Relaxed structures: Ti2GaN

In Ti2GaN, one Ti atom in 16 was replaced by Zr, Mo or Sn. All runs used one cell of 32 atoms, in which the atoms and the lattice relaxed.

Zr substituting for Ti in Ti2GaN (P63/mmc), 1 in 16, relaxed in r2SCAN:
{"group": "P3m1", "cell": {"a": 6.033, "c": 13.308}, "sites": [["Ga", "1a", 0, 0, 0.2493], ["Ga", "1c", "2/3", "1/3", 0.7498], ["Ga", "3d", 0.0015, 0.5008, 0.249], ["Ga", "3d", 0.1762, 0.3524, 0.7542], ["N", "1b", "1/3", "2/3", 0.0014], ["N", "1b", "1/3", "2/3", 0.4982], ["N", "3d", 0.3323, 0.1661, 0.0008], ["N", "3d", 0.3398, 0.1699, 0.4957], ["Ti", "1a", 0, 0, 0.9123], ["Ti", "1c", "2/3", "1/3", 0.0874], ["Ti", "1c", "2/3", "1/3", 0.4103], ["Ti", "3d", 0.0004, 0.5002, 0.585], ["Ti", "3d", 0.1663, 0.3326, 0.0868], ["Ti", "3d", 0.1671, 0.3342, 0.4114], ["Ti", "3d", 0.5002, 0.0004, 0.916], ["Zr", "1a", 0, 0, 0.5946]]}

Zr substituting for Ti in Ti2GaN (P63/mmc), 1 in 16, relaxed in PBEsol:
{"group": "P3m1", "cell": {"a": 5.994, "c": 13.236}, "sites": [["Ga", "1a", 0, 0, 0.2493], ["Ga", "1c", "2/3", "1/3", 0.7499], ["Ga", "3d", 0.0015, 0.5008, 0.2489], ["Ga", "3d", 0.1755, 0.3509, 0.7542], ["N", "1b", "1/3", "2/3", 0.0014], ["N", "1b", "1/3", "2/3", 0.4984], ["N", "3d", 0.3324, 0.1662, 0.0008], ["N", "3d", 0.3398, 0.1699, 0.4958], ["Ti", "1a", 0, 0, 0.9132], ["Ti", "1c", "2/3", "1/3", 0.0869], ["Ti", "1c", "2/3", "1/3", 0.4105], ["Ti", "3d", 0.0001, 0.5, 0.5845], ["Ti", "3d", 0.1663, 0.3326, 0.0864], ["Ti", "3d", 0.1671, 0.3343, 0.4119], ["Ti", "3d", 0.5002, 0.0004, 0.9163], ["Zr", "1a", 0, 0, 0.5939]]}

Zr substituting for Ti in Ti2GaN (P63/mmc), 1 in 16, relaxed in r2SCAN+SOC:
{"group": "P3m1", "cell": {"a": 6.032, "c": 13.309}, "sites": [["Ga", "1a", 0, 0, 0.2493], ["Ga", "1c", "2/3", "1/3", 0.7498], ["Ga", "3d", 0.0015, 0.5008, 0.249], ["Ga", "3d", 0.1763, 0.3525, 0.7542], ["N", "1b", "1/3", "2/3", 0.0014], ["N", "1b", "1/3", "2/3", 0.4983], ["N", "3d", 0.3323, 0.1662, 0.0008], ["N", "3d", 0.3398, 0.1699, 0.4958], ["Ti", "1a", 0, 0, 0.9123], ["Ti", "1c", "2/3", "1/3", 0.0875], ["Ti", "1c", "2/3", "1/3", 0.4102], ["Ti", "3d", 0.0003, 0.5001, 0.5851], ["Ti", "3d", 0.1663, 0.3326, 0.0868], ["Ti", "3d", 0.1672, 0.3343, 0.4114], ["Ti", "3d", 0.5002, 0.0005, 0.9159], ["Zr", "1a", 0, 0, 0.5946]]}

Zr substituting for Ti in Ti2GaN (P63/mmc), 1 in 16, relaxed in HSE06:
{"group": "P3m1", "cell": {"a": 5.995, "c": 13.334}, "sites": [["Ga", "1a", 0, 0, 0.2494], ["Ga", "1c", "2/3", "1/3", 0.7498], ["Ga", "3d", 0.0013, 0.5007, 0.2491], ["Ga", "3d", 0.1748, 0.3495, 0.7542], ["N", "1b", "1/3", "2/3", 0.0013], ["N", "1b", "1/3", "2/3", 0.4984], ["N", "3d", 0.3324, 0.1662, 0.0009], ["N", "3d", 0.3402, 0.1701, 0.4955], ["Ti", "1a", 0, 0, 0.9133], ["Ti", "1c", "2/3", "1/3", 0.087], ["Ti", "1c", "2/3", "1/3", 0.4107], ["Ti", "3d", 0.0001, 0.5001, 0.5844], ["Ti", "3d", 0.1663, 0.3327, 0.0864], ["Ti", "3d", 0.1672, 0.3344, 0.4121], ["Ti", "3d", 0.5002, 0.0004, 0.9164], ["Zr", "1a", 0, 0, 0.5935]]}

Mo substituting for Ti in Ti2GaN (P63/mmc), 1 in 16, relaxed in r2SCAN:
{"group": "P3m1", "cell": {"a": 5.983, "c": 13.285}, "sites": [["Ga", "1a", 0, 0, 0.2503], ["Ga", "1c", "2/3", "1/3", 0.7511], ["Ga", "3d", 0.0019, 0.501, 0.25], ["Ga", "3d", 0.1671, 0.3341, 0.7501], ["Mo", "1a", 0, 0, 0.5914], ["N", "1b", "1/3", "2/3", 0.0002], ["N", "1b", "1/3", "2/3", 0.5001], ["N", "3d", 0.3338, 0.1669, 0.0005], ["N", "3d", 0.34, 0.17, 0.4974], ["Ti", "1a", 0, 0, 0.9138], ["Ti", "1c", "2/3", "1/3", 0.0877], ["Ti", "1c", "2/3", "1/3", 0.4106], ["Ti", "3d", 0.166, 0.3321, 0.4134], ["Ti", "3d", 0.1667, 0.3335, 0.087], ["Ti", "3d", 0.5002, 0.0005, 0.913], ["Ti", "3d", 0.5002, 0.0005, 0.5868]]}

Mo substituting for Ti in Ti2GaN (P63/mmc), 1 in 16, relaxed in PBEsol:
{"group": "P3m1", "cell": {"a": 5.948, "c": 13.206}, "sites": [["Ga", "1a", 0, 0, 0.2503], ["Ga", "1c", "2/3", "1/3", 0.7509], ["Ga", "3d", 0.0018, 0.5009, 0.25], ["Ga", "3d", "1/6", 0.3333, 0.75], ["Mo", "1a", 0, 0, 0.5898], ["N", "1b", "1/3", "2/3", 0.5001], ["N", "1b", "1/3", "2/3", 0], ["N", "3d", 0.3338, 0.1669, 0.0004], ["N", "3d", 0.3397, 0.1699, 0.4979], ["Ti", "1a", 0, 0, 0.9142], ["Ti", "1c", "2/3", "1/3", 0.0871], ["Ti", "1c", "2/3", "1/3", 0.4116], ["Ti", "3d", 0.1662, 0.3325, 0.414], ["Ti", "3d", 0.1668, 0.3335, 0.0866], ["Ti", "3d", 0.5001, 0.0002, 0.5865], ["Ti", "3d", 0.5002, 0.0003, 0.9133]]}

Mo substituting for Ti in Ti2GaN (P63/mmc), 1 in 16, relaxed in r2SCAN+SOC:
{"group": "P3m1", "cell": {"a": 5.984, "c": 13.283}, "sites": [["Ga", "1a", 0, 0, 0.2502], ["Ga", "1c", "2/3", "1/3", 0.7511], ["Ga", "3d", 0.0019, 0.501, 0.25], ["Ga", "3d", 0.1671, 0.3341, 0.7501], ["Mo", "1a", 0, 0, 0.5914], ["N", "1b", "1/3", "2/3", 0.0001], ["N", "1b", "1/3", "2/3", 0.5001], ["N", "3d", 0.3338, 0.1669, 0.0005], ["N", "3d", 0.3401, 0.17, 0.4974], ["Ti", "1a", 0, 0, 0.9139], ["Ti", "1c", "2/3", "1/3", 0.0877], ["Ti", "1c", "2/3", "1/3", 0.4107], ["Ti", "3d", 0.166, 0.3321, 0.4134], ["Ti", "3d", 0.1667, 0.3335, 0.087], ["Ti", "3d", 0.5002, 0.0004, 0.5868], ["Ti", "3d", 0.5002, 0.0004, 0.913]]}

Mo substituting for Ti in Ti2GaN (P63/mmc), 1 in 16, relaxed in HSE06:
{"group": "P3m1", "cell": {"a": 5.948, "c": 13.303}, "sites": [["Ga", "1a", 0, 0, 0.2505], ["Ga", "1c", "2/3", "1/3", 0.7511], ["Ga", "3d", 0.0017, 0.5009, 0.2501], ["Ga", "3d", 0.167, 0.334, 0.7498], ["Mo", "1a", 0, 0, 0.5908], ["N", "1b", "1/3", "2/3", 0.0004], ["N", "1b", "1/3", "2/3", 0.5002], ["N", "3d", 0.3339, 0.167, 0.0005], ["N", "3d", 0.3405, 0.1702, 0.4972], ["Ti", "1a", 0, 0, 0.9147], ["Ti", "1c", "2/3", "1/3", 0.0874], ["Ti", "1c", "2/3", "1/3", 0.4111], ["Ti", "3d", 0.1659, 0.3317, 0.4143], ["Ti", "3d", 0.1667, 0.3334, 0.0865], ["Ti", "3d", 0.5003, 0.0006, 0.9136], ["Ti", "3d", 0.5003, 0.0006, 0.5859]]}

Sn substituting for Ti in Ti2GaN (P63/mmc), 1 in 16, relaxed in r2SCAN:
{"group": "P3m1", "cell": {"a": 6.007, "c": 13.534}, "sites": [["Ga", "1a", 0, 0, 0.2477], ["Ga", "1c", "2/3", "1/3", 0.7495], ["Ga", "3d", 0.0045, 0.5023, 0.2471], ["Ga", "3d", 0.1866, 0.3733, 0.7619], ["N", "1b", "1/3", "2/3", 0.0031], ["N", "1b", "1/3", "2/3", 0.4953], ["N", "3d", 0.3316, 0.1658, 0.0024], ["N", "3d", 0.3419, 0.1709, 0.4859], ["Sn", "1a", 0, 0, 0.63], ["Ti", "1a", 0, 0, 0.9121], ["Ti", "1c", "2/3", "1/3", 0.0885], ["Ti", "1c", "2/3", "1/3", 0.4044], ["Ti", "3d", 0.1662, 0.3323, 0.0869], ["Ti", "3d", 0.1662, 0.3325, 0.4092], ["Ti", "3d", 0.5016, 0.0032, 0.9184], ["Ti", "3d", 0.5026, 0.0051, 0.5779]]}

Sn substituting for Ti in Ti2GaN (P63/mmc), 1 in 16, relaxed in PBEsol:
{"group": "P3m1", "cell": {"a": 5.968, "c": 13.442}, "sites": [["Ga", "1a", 0, 0, 0.2478], ["Ga", "1c", "2/3", "1/3", 0.7493], ["Ga", "3d", 0.0028, 0.5014, 0.2473], ["Ga", "3d", 0.1847, 0.3694, 0.7613], ["N", "1b", "1/3", "2/3", 0.0029], ["N", "1b", "1/3", "2/3", 0.4953], ["N", "3d", 0.3319, 0.1659, 0.0021], ["N", "3d", 0.3391, 0.1696, 0.488], ["Sn", "1a", 0, 0, 0.6246], ["Ti", "1a", 0, 0, 0.9134], ["Ti", "1c", "2/3", "1/3", 0.0876], ["Ti", "1c", "2/3", "1/3", 0.4061], ["Ti", "3d", 0.1663, 0.3325, 0.0866], ["Ti", "3d", 0.1666, 0.3333, 0.4094], ["Ti", "3d", 0.5014, 0.0028, 0.9183], ["Ti", "3d", 0.5019, 0.0038, 0.578]]}

Sn substituting for Ti in Ti2GaN (P63/mmc), 1 in 16, relaxed in r2SCAN+SOC:
{"group": "P3m1", "cell": {"a": 6.008, "c": 13.533}, "sites": [["Ga", "1a", 0, 0, 0.2477], ["Ga", "1c", "2/3", "1/3", 0.7495], ["Ga", "3d", 0.0047, 0.5023, 0.2471], ["Ga", "3d", 0.1868, 0.3735, 0.762], ["N", "1b", "1/3", "2/3", 0.003], ["N", "1b", "1/3", "2/3", 0.4953], ["N", "3d", 0.3316, 0.1658, 0.0024], ["N", "3d", 0.342, 0.171, 0.4859], ["Sn", "1a", 0, 0, 0.6305], ["Ti", "1a", 0, 0, 0.912], ["Ti", "1c", "2/3", "1/3", 0.0885], ["Ti", "1c", "2/3", "1/3", 0.4043], ["Ti", "3d", 0.1662, 0.3323, 0.0869], ["Ti", "3d", 0.1662, 0.3325, 0.4092], ["Ti", "3d", 0.5016, 0.0032, 0.9184], ["Ti", "3d", 0.5026, 0.0052, 0.5779]]}

Sn substituting for Ti in Ti2GaN (P63/mmc), 1 in 16, relaxed in HSE06:
{"group": "P3m1", "cell": {"a": 5.972, "c": 13.58}, "sites": [["Ga", "1a", 0, 0, 0.2478], ["Ga", "1c", "2/3", "1/3", 0.7493], ["Ga", "3d", 0.0041, 0.502, 0.247], ["Ga", "3d", 0.1854, 0.3708, 0.7632], ["N", "1b", "1/3", "2/3", 0.0032], ["N", "1b", "1/3", "2/3", 0.4946], ["N", "3d", 0.3314, 0.1657, 0.003], ["N", "3d", 0.3435, 0.1718, 0.4845], ["Sn", "1a", 0, 0, 0.6295], ["Ti", "1a", 0, 0, 0.9135], ["Ti", "1c", "2/3", "1/3", 0.0883], ["Ti", "1c", "2/3", "1/3", 0.4039], ["Ti", "3d", 0.1661, 0.3322, 0.0866], ["Ti", "3d", 0.1664, 0.3328, 0.4098], ["Ti", "3d", 0.5017, 0.0034, 0.9196], ["Ti", "3d", 0.5025, 0.0051, 0.5765]]}
